Relaxed structures: W

In pure W, every W atom was replaced by Co, Mo or Sb. Each began in the structure of W, and the atoms and the lattice relaxed within its symmetry.

W (Fm-3m), unstable to distortion according to a learned potential, relaxed in vdW-DF3-opt1 (Quantum ESPRESSO):
{"group": "Fm-3m", "cell": {"a": 4.009}, "sites": [["W", "4a", 0, 0, 0]]}

Mo (Fm-3m), unstable to distortion according to a learned potential, relaxed in LDA (GPAW):
{"group": "Fm-3m", "cell": {"a": 3.93}, "sites": [["Mo", "4a", 0, 0, 0]]}

Sb (Fm-3m), unstable to distortion according to a learned potential, relaxed in PBEsol (VASP):
{"group": "Fm-3m", "cell": {"a": 4.715}, "sites": [["Sb", "4a", 0, 0, 0]]}

Sb (Fm-3m), unstable to distortion according to a learned potential, relaxed in vdW-DF3-opt1 (Quantum ESPRESSO):
{"group": "Fm-3m", "cell": {"a": 4.758}, "sites": [["Sb", "4a", 0, 0, 0]]}
